Relaxed structures from a DFT study of Gd on C's site in C (Fd-3m)

They can include metastable forms, forms that only their symmetry keeps from distorting, and reference structures, such as a clean host or a free molecule. Many lattices were held, and may come from another functional.

A supercell with the defect (63 C and 1 Gd atoms, charge -1), relaxed in r2SCAN:
64
Lattice="0 0 7.1222 0 -7.1222 0 7.1222 0 0" pbc="T T T"
Gd 0.444 -6.677 0.445
C 4.005 -6.677 0.445
C 2.269 -4.852 0.408
C 0.444 -3.116 0.445
C 4.005 -3.116 0.445
C 5.74 -1.38 0.408
C 5.74 -4.852 0.482
C 2.269 -1.38 0.482
C 3.115 -5.792 1.33
C 1.329 -4.005 1.33
C 4.862 -3.973 1.326
C 3.148 -2.259 1.326
C 6.681 -2.226 1.33
C 4.894 -0.44 1.33
C 6.416 -5.527 1.594
C 1.593 -0.704 1.594
C 3.991 -4.894 2.228
C 2.226 -3.129 2.228
C 5.783 -3.103 2.228
C 4.018 -1.338 2.228
C 2.269 -6.714 2.27
C 5.74 -6.64 2.27
C 0.407 -4.852 2.27
C 0.481 -1.38 2.27
C 1.329 -5.792 3.117
C 4.862 -5.796 3.149
C 3.11 -4.011 3.111
C 6.685 -3.973 3.149
C 1.325 -2.259 3.149
C 4.9 -2.221 3.111
C 3.148 -0.436 3.149
C 6.681 -0.44 3.117
C 0.444 -6.677 4.006
C 4.005 -6.677 4.006
C 2.226 -4.894 3.993
C 5.783 -4.894 4.019
C 0.444 -3.116 4.006
C 4.005 -3.116 4.006
C 2.226 -1.338 4.019
C 5.783 -1.338 3.993
C 3.148 -5.796 4.863
C 6.681 -5.792 4.896
C 1.325 -3.973 4.863
C 4.9 -4.011 4.901
C 6.685 -2.259 4.863
C 3.11 -2.221 4.901
C 1.329 -0.44 4.896
C 4.862 -0.436 4.863
C 5.74 -6.714 5.742
C 2.269 -6.64 5.742
C 0.481 -4.852 5.742
C 0.407 -1.38 5.742
C 4.018 -4.894 5.784
C 2.226 -3.103 5.784
C 5.783 -3.129 5.784
C 3.991 -1.338 5.784
C 1.593 -5.527 6.418
C 6.416 -0.704 6.418
C 4.894 -5.792 6.682
C 3.148 -3.973 6.686
C 6.681 -4.005 6.682
C 4.862 -2.259 6.686
C 1.329 -2.226 6.682
C 3.115 -0.44 6.682

A supercell with the defect (215 C and 1 Gd atoms, charge -1), relaxed in r2SCAN:
216
Lattice="0 0 10.6834 0 -10.6834 0 10.6834 0 0" pbc="T T T"
Gd 0.461 -10.254 0.429
C 4.015 -10.237 0.445
C 7.559 -10.238 0.444
C 5.787 -8.454 0.444
C 2.281 -8.4 0.406
C 0.446 -6.668 0.444
C 7.542 -6.651 0.448
C 4.034 -6.649 0.441
C 2.229 -4.896 0.445
C 5.787 -4.896 0.444
C 9.345 -4.896 0.444
C 0.445 -3.124 0.445
C 4.033 -3.142 0.449
C 7.54 -3.143 0.441
C 9.291 -1.391 0.406
C 5.787 -1.338 0.445
C 9.296 -8.405 0.483
C 2.281 -1.39 0.487
C 3.125 -9.353 1.33
C 6.671 -9.344 1.339
C 1.331 -7.557 1.33
C 4.901 -7.561 1.335
C 8.41 -7.519 1.333
C 3.122 -5.782 1.335
C 6.666 -5.775 1.335
C 10.235 -5.78 1.339
C 1.339 -4.013 1.339
C 4.909 -4.018 1.335
C 8.452 -4.01 1.335
C 3.166 -2.275 1.335
C 6.673 -2.231 1.335
C 10.244 -2.234 1.33
C 4.904 -0.448 1.339
C 8.448 -0.44 1.33
C 9.982 -9.091 1.591
C 1.604 -0.713 1.61
C 5.787 -10.238 2.228
C 4.007 -8.458 2.224
C 7.546 -8.447 2.236
C 2.225 -6.676 2.224
C 5.784 -6.673 2.228
C 9.338 -6.655 2.236
C 0.446 -4.896 2.228
C 4.011 -4.9 2.229
C 7.564 -4.893 2.228
C 2.237 -3.14 2.237
C 5.791 -3.12 2.229
C 9.349 -3.116 2.224
C 4.031 -1.347 2.237
C 7.567 -1.334 2.224
C 2.281 -10.276 2.282
C 9.296 -10.199 2.277
C 0.407 -8.405 2.277
C 0.484 -1.391 2.282
C 1.331 -9.353 3.126
C 4.901 -9.347 3.121
C 3.114 -7.569 3.113
C 6.669 -7.561 3.121
C 1.336 -5.783 3.121
C 4.896 -5.788 3.117
C 8.452 -5.778 3.121
C 3.122 -4.016 3.122
C 6.679 -4.005 3.117
C 10.238 -4.01 3.121
C 4.907 -2.232 3.122
C 8.46 -2.223 3.113
C 6.674 -0.445 3.121
C 10.244 -0.44 3.126
C 8.41 -9.35 3.163
C 10.241 -7.519 3.163
C 1.334 -2.276 3.167
C 3.167 -0.443 3.167
C 0.446 -10.238 4.014
C 4.034 -10.242 4.033
C 7.542 -10.235 4.031
C 2.225 -8.459 4.006
C 5.784 -8.454 4.009
C 9.338 -8.447 4.028
C 0.442 -6.651 4.031
C 4.006 -6.678 4.005
C 7.565 -6.674 4.009
C 2.23 -4.9 4.01
C 5.787 -4.896 4.007
C 9.345 -4.893 4.009
C 0.449 -3.143 4.033
C 4.01 -3.119 4.01
C 7.569 -3.115 4.005
C 2.238 -1.347 4.03
C 5.791 -1.339 4.01
C 9.349 -1.334 4.006
C 3.122 -9.347 4.9
C 6.666 -9.348 4.907
C 10.235 -9.344 4.903
C 1.336 -7.561 4.9
C 4.896 -7.565 4.895
C 8.452 -7.561 4.905
C 3.118 -5.787 4.895
C 6.676 -5.785 4.897
C 10.239 -5.775 4.907
C 1.335 -4.018 4.908
C 4.898 -4.007 4.898
C 8.456 -4.005 4.895
C 3.122 -2.231 4.906
C 6.678 -2.227 4.895
C 10.238 -2.231 4.9
C 1.34 -0.449 4.903
C 4.909 -0.445 4.908
C 8.452 -0.445 4.9
C 2.229 -10.238 5.786
C 5.787 -10.238 5.786
C 9.345 -10.238 5.786
C 0.446 -8.454 5.786
C 4.011 -8.454 5.783
C 7.564 -8.454 5.789
C 2.23 -6.672 5.782
C 5.787 -6.675 5.786
C 9.345 -6.673 5.789
C 0.446 -4.896 5.786
C 4.008 -4.896 5.786
C 7.566 -4.896 5.786
C 2.23 -3.12 5.79
C 5.787 -3.117 5.786
C 9.345 -3.12 5.783
C 0.445 -1.338 5.786
C 4.011 -1.339 5.79
C 7.563 -1.339 5.782
C 1.339 -9.343 6.67
C 4.909 -9.347 6.665
C 8.452 -9.347 6.673
C 3.122 -7.56 6.667
C 6.679 -7.565 6.677
C 10.238 -7.561 6.673
C 1.335 -5.774 6.665
C 4.898 -5.785 6.675
C 8.456 -5.788 6.677
C 3.118 -4.004 6.678
C 6.676 -4.007 6.675
C 10.238 -4.018 6.665
C 1.335 -2.231 6.673
C 4.895 -2.227 6.678
C 8.451 -2.232 6.667
C 3.122 -0.444 6.673
C 6.665 -0.445 6.665
C 10.234 -0.448 6.67
C 4.033 -10.234 7.54
C 7.54 -10.242 7.539
C 2.237 -8.445 7.543
C 0.449 -6.649 7.539
C 0.441 -3.142 7.54
C 9.336 -1.347 7.543
C 0.445 -10.237 7.558
C 5.791 -8.454 7.562
C 9.349 -8.458 7.566
C 4.01 -6.673 7.563
C 7.569 -6.678 7.567
C 2.23 -4.892 7.563
C 5.787 -4.896 7.565
C 9.345 -4.9 7.562
C 4.005 -3.114 7.568
C 7.564 -3.119 7.563
C 2.224 -1.333 7.567
C 5.783 -1.339 7.563
C 10.244 -9.353 8.448
C 3.166 -9.348 8.407
C 1.334 -7.516 8.406
C 10.239 -2.275 8.407
C 1.328 -0.438 8.448
C 8.406 -0.443 8.406
C 6.673 -9.347 8.451
C 4.907 -7.56 8.451
C 8.46 -7.569 8.459
C 3.122 -5.776 8.451
C 6.678 -5.787 8.455
C 10.238 -5.782 8.451
C 1.335 -4.009 8.452
C 4.895 -4.004 8.456
C 8.451 -4.016 8.451
C 3.113 -2.222 8.46
C 6.667 -2.231 8.451
C 4.9 -0.444 8.452
C 9.291 -10.276 9.292
C 2.281 -10.195 9.292
C 5.787 -10.238 9.344
C 7.567 -8.459 9.348
C 0.484 -8.4 9.292
C 4.031 -8.445 9.336
C 2.238 -6.652 9.335
C 5.791 -6.672 9.343
C 9.349 -6.676 9.348
C 0.445 -4.896 9.344
C 4.011 -4.892 9.344
C 7.563 -4.9 9.343
C 2.224 -3.115 9.349
C 5.783 -3.12 9.344
C 9.336 -3.14 9.336
C 0.403 -1.39 9.292
C 4.006 -1.333 9.349
C 7.543 -1.347 9.335
C 1.604 -9.072 9.97
C 9.963 -0.713 9.97
C 8.448 -9.353 10.242
C 4.904 -9.343 10.234
C 6.674 -7.561 10.237
C 10.244 -7.557 10.242
C 3.167 -7.516 10.239
C 1.34 -5.779 10.234
C 4.909 -5.774 10.238
C 8.452 -5.783 10.237
C 3.122 -4.009 10.238
C 6.665 -4.018 10.238
C 10.234 -4.013 10.234
C 8.406 -2.276 10.239
C 1.328 -2.235 10.245
C 4.9 -2.231 10.238
C 3.126 -0.438 10.245
C 6.67 -0.449 10.234

A supercell with the defect (63 C and 1 Gd atoms, charge -1), relaxed in HSE06 with r2SCAN's correction to the forces for the k-mesh:
64
Lattice="0 0 7.0868 0 -7.0868 0 7.0868 0 0" pbc="T T T"
Gd 0.45 -6.648 0.435
C 3.988 -6.643 0.44
C 2.262 -4.826 0.407
C 0.445 -3.1 0.44
C 3.988 -3.1 0.441
C 5.714 -1.374 0.407
C 5.716 -4.828 0.472
C 2.261 -1.373 0.474
C 3.101 -5.761 1.323
C 1.324 -3.984 1.323
C 4.84 -3.952 1.318
C 3.133 -2.246 1.319
C 6.649 -2.214 1.323
C 4.872 -0.437 1.323
C 6.39 -5.502 1.581
C 1.587 -0.699 1.587
C 3.977 -4.87 2.213
C 2.219 -3.112 2.214
C 5.758 -3.089 2.213
C 4 -1.331 2.214
C 2.262 -6.676 2.258
C 5.716 -6.612 2.256
C 0.413 -4.828 2.256
C 0.477 -1.374 2.258
C 1.324 -5.761 3.1
C 4.84 -5.765 3.131
C 3.097 -3.988 3.095
C 6.653 -3.952 3.131
C 1.32 -2.245 3.132
C 4.876 -2.209 3.095
C 3.133 -0.433 3.132
C 6.649 -0.437 3.1
C 0.445 -6.643 3.983
C 3.988 -6.643 3.983
C 2.219 -4.869 3.972
C 5.758 -4.87 3.994
C 0.444 -3.1 3.983
C 3.988 -3.1 3.983
C 2.218 -1.33 3.995
C 5.757 -1.331 3.972
C 3.133 -5.765 4.838
C 1.32 -3.951 4.838
C 6.653 -2.246 4.838
C 4.839 -0.433 4.838
C 6.649 -5.761 4.87
C 4.876 -3.988 4.874
C 3.097 -2.209 4.875
C 1.324 -0.436 4.871
C 5.714 -6.676 5.71
C 2.261 -6.61 5.71
C 0.477 -4.826 5.71
C 0.411 -1.373 5.71
C 4 -4.869 5.753
C 2.218 -3.088 5.753
C 5.757 -3.112 5.753
C 3.976 -1.33 5.753
C 1.587 -5.496 6.385
C 6.384 -0.699 6.385
C 4.872 -5.761 6.647
C 6.649 -3.984 6.647
C 1.324 -2.213 6.648
C 3.101 -0.436 6.648
C 3.133 -3.951 6.651
C 4.839 -2.245 6.651

A supercell with the defect (63 C and 1 Gd atoms, charge -1), relaxed in PBEsol with r2SCAN's correction to the forces for the k-mesh:
64
Lattice="0 0 7.1099 0 -7.1099 0 7.1099 0 0" pbc="T T T"
Gd 0.445 -6.666 0.444
C 4 -6.666 0.444
C 2.267 -4.845 0.411
C 0.445 -3.111 0.444
C 4 -3.111 0.444
C 5.733 -1.378 0.411
C 5.733 -4.845 0.476
C 2.267 -1.378 0.476
C 3.11 -5.781 1.329
C 1.328 -3.998 1.329
C 4.855 -3.966 1.326
C 3.142 -2.254 1.326
C 6.669 -2.221 1.329
C 4.887 -0.439 1.329
C 6.403 -5.514 1.596
C 1.594 -0.705 1.596
C 3.988 -4.887 2.223
C 2.225 -3.124 2.223
C 5.775 -3.099 2.223
C 4.012 -1.336 2.223
C 2.267 -6.698 2.265
C 5.733 -6.634 2.265
C 0.413 -4.845 2.265
C 0.477 -1.378 2.265
C 1.328 -5.781 3.112
C 4.855 -5.784 3.144
C 3.106 -4.002 3.108
C 6.673 -3.966 3.144
C 1.324 -2.254 3.144
C 4.891 -2.217 3.108
C 3.142 -0.435 3.144
C 6.669 -0.439 3.112
C 0.445 -6.666 3.998
C 4 -6.666 3.998
C 2.225 -4.887 3.986
C 5.775 -4.887 4.011
C 0.445 -3.111 3.998
C 4 -3.111 3.998
C 2.225 -1.336 4.011
C 5.775 -1.336 3.986
C 3.142 -5.784 4.856
C 6.669 -5.781 4.888
C 1.324 -3.966 4.856
C 4.891 -4.002 4.893
C 6.673 -2.254 4.856
C 3.106 -2.217 4.893
C 1.328 -0.439 4.888
C 4.855 -0.435 4.856
C 5.733 -6.698 5.732
C 2.267 -6.634 5.732
C 0.477 -4.845 5.732
C 0.413 -1.378 5.732
C 4.012 -4.887 5.774
C 2.225 -3.099 5.774
C 5.775 -3.124 5.774
C 3.988 -1.336 5.774
C 1.594 -5.514 6.404
C 6.403 -0.705 6.404
C 4.887 -5.781 6.671
C 3.142 -3.966 6.675
C 6.669 -3.998 6.671
C 4.855 -2.254 6.675
C 1.328 -2.221 6.671
C 3.11 -0.439 6.671
